Relaxed structures: W5RuIr4

Films of W5RuIr4 were cut with (110) or (101) faces. Each has the bulk's composition, and bare surfaces. Indices refer to the conventional cell of the ordered crystal (P4/mmm). On the tetragonal axes of the simpler crystal in which Ru and Ir aren't told apart, (110) is of the type {110} and (101) is of the type {501}. The in-plane lattice was held at the bulk's, and all atoms relaxed.

W5RuIr4 (P4/mmm), relaxed in PBEsol:
{"group": "P4/mmm", "cell": {"a": 2.75, "c": 19.419}, "sites": [["Ir", "2h", 0.5, 0.5, 0.1001], ["Ir", "2h", 0.5, 0.5, 0.2998], ["Ru", "1d", 0.5, 0.5, 0.5], ["W", "1a", 0, 0, 0], ["W", "2g", 0, 0, 0.2006], ["W", "2g", 0, 0, 0.4015]]}

The (110) surface of W5RuIr4 (P4/mmm), 7.8 Å film, relaxed in r2SCAN:
40
Lattice="19.482 0 0 0 3.9051 0 0 0 18.8312" pbc="T T F"
Ru 9.741 0 6.478
Ir 1.962 0 6.579
Ir 5.882 0 6.568
Ir 13.6 0 6.568
Ir 17.52 0 6.579
W 0 1.953 6.587
W 3.889 1.953 6.59
W 7.881 1.953 6.629
W 11.601 1.953 6.629
W 15.593 1.953 6.59
W 0 0 8.366
W 3.92 0 8.358
W 7.816 0 8.4
W 11.666 0 8.4
W 15.562 0 8.358
Ir 1.955 1.953 8.443
Ir 5.85 1.953 8.439
Ru 9.741 1.953 8.43
Ir 13.632 1.953 8.439
Ir 17.527 1.953 8.443
Ir 1.955 0 10.388
Ir 5.85 0 10.392
Ru 9.741 0 10.401
Ir 13.632 0 10.392
Ir 17.527 0 10.388
W 7.816 1.953 10.431
W 11.666 1.953 10.431
W 0 1.953 10.465
W 3.92 1.953 10.473
W 15.562 1.953 10.473
W 0 0 12.244
W 3.889 0 12.241
W 7.881 0 12.202
W 11.601 0 12.202
W 15.593 0 12.241
Ir 1.962 1.953 12.252
Ir 5.882 1.953 12.263
Ir 13.6 1.953 12.263
Ir 17.52 1.953 12.252
Ru 9.741 1.953 12.353

The (110) surface of W5RuIr4 (P4/mmm), 7.8 Å film, relaxed in PBEsol:
40
Lattice="19.4186 0 0 0 3.8891 0 0 0 18.8312" pbc="T T F"
Ru 9.709 0 6.509
Ir 1.953 0 6.59
Ir 5.855 0 6.581
Ir 13.563 0 6.581
Ir 17.465 0 6.59
W 0 1.945 6.594
W 3.884 1.945 6.594
W 7.851 1.945 6.63
W 11.567 1.945 6.63
W 15.534 1.945 6.594
W 0 0 8.377
W 3.905 0 8.37
W 7.791 0 8.406
W 11.628 0 8.406
W 15.514 0 8.37
Ir 1.949 1.945 8.446
Ir 5.831 1.945 8.443
Ru 9.709 1.945 8.438
Ir 13.588 1.945 8.443
Ir 17.47 1.945 8.446
Ir 1.949 0 10.385
Ir 5.831 0 10.388
Ru 9.709 0 10.393
Ir 13.588 0 10.388
Ir 17.47 0 10.385
W 7.791 1.945 10.425
W 11.628 1.945 10.425
W 0 1.945 10.454
W 3.905 1.945 10.462
W 15.514 1.945 10.462
W 0 0 12.237
W 3.884 0 12.237
W 7.851 0 12.201
W 11.567 0 12.201
W 15.534 0 12.237
Ir 1.953 1.945 12.241
Ir 5.855 1.945 12.25
Ir 13.563 1.945 12.25
Ir 17.465 1.945 12.241
Ru 9.709 1.945 12.322

The (101) surface of W5RuIr4 (P4/mmm), 10.9 Å film, relaxed in r2SCAN:
40
Lattice="19.6767 0 0 0 2.7613 0 0 0 23.3509" pbc="T T F"
W 11.424 0 6.63
Ir 1.768 1.381 6.692
W 15.391 0 7.177
Ir 5.556 1.381 7.2
Ru 9.43 1.381 7.625
W 19.4 0 7.726
Ir 13.276 1.381 7.976
W 3.498 0 8.176
Ir 17.219 1.381 8.53
W 7.326 0 8.585
W 11.144 0 9.171
Ir 1.369 1.381 9.304
W 15.043 0 9.69
Ir 5.269 1.381 9.853
W 18.886 0 10.299
Ru 9.027 1.381 10.287
Ir 12.909 1.381 10.803
W 3.146 0 10.879
Ir 16.762 1.381 11.361
W 7.013 0 11.474
W 10.733 0 11.877
Ir 0.984 1.381 11.989
W 14.599 0 12.472
Ir 4.837 1.381 12.548
W 18.536 0 13.052
Ru 8.719 1.381 13.064
Ir 12.477 1.381 13.498
W 2.703 0 13.66
Ir 16.377 1.381 14.047
W 6.602 0 14.18
W 10.419 0 14.766
Ir 0.527 1.381 14.82
W 14.248 0 15.174
Ir 4.47 1.381 15.375
W 18.023 0 15.624
Ru 8.316 1.381 15.726
W 2.355 0 16.173
Ir 12.19 1.381 16.151
W 6.322 0 16.721
Ir 15.978 1.381 16.659

The (101) surface of W5RuIr4 (P4/mmm), 10.9 Å film, relaxed in PBEsol:
40
Lattice="19.6123 0 0 0 2.75 0 0 0 23.3509" pbc="T T F"
W 11.395 0 6.656
Ir 1.752 1.375 6.701
W 15.341 0 7.191
Ir 5.544 1.375 7.215
Ru 9.41 1.375 7.649
W 19.328 0 7.727
Ir 13.24 1.375 8.006
W 3.486 0 8.167
W 7.306 0 8.612
Ir 17.157 1.375 8.55
W 11.112 0 9.197
Ir 1.359 1.375 9.303
W 14.995 0 9.71
Ir 5.234 1.375 9.849
W 18.822 0 10.308
Ru 9.006 1.375 10.3
Ir 12.875 1.375 10.818
W 3.128 0 10.882
Ir 16.712 1.375 11.372
W 6.983 0 11.454
W 10.704 0 11.896
Ir 0.976 1.375 11.978
W 14.56 0 12.469
Ir 4.813 1.375 12.533
W 18.478 0 13.042
Ru 8.682 1.375 13.051
Ir 12.454 1.375 13.501
W 2.693 0 13.641
Ir 16.329 1.375 14.048
W 6.576 0 14.154
W 10.382 0 14.739
Ir 0.53 1.375 14.8
W 14.202 0 15.184
Ir 4.448 1.375 15.345
W 17.972 0 15.624
Ru 8.278 1.375 15.702
Ir 12.144 1.375 16.136
W 2.346 0 16.16
W 6.293 0 16.695
Ir 15.936 1.375 16.65
